Relaxed structures: TiTa2W2Cr

In TiTa2W2Cr, every Ti atom was replaced by Mn, Zr or Hf. Each began in the structure of TiTa2W2Cr, and the atoms and the lattice relaxed within its symmetry.

HfTa2W2Cr (C2/m), held on the lattice of TiTa2W2Cr, relaxed in PBEsol (Quantum ESPRESSO):
{"group": "C2/m", "cell": {"a": 8.697, "b": 5.194, "c": 5.063, "beta": 123.34}, "sites": [["Cr", "2b", 0, 0.5, 0], ["Hf", "2d", 0, 0.5, 0.5], ["Ta", "4i", 0.1225, 0, 0.369], ["W", "4e", 0.25, 0.25, 0]]}
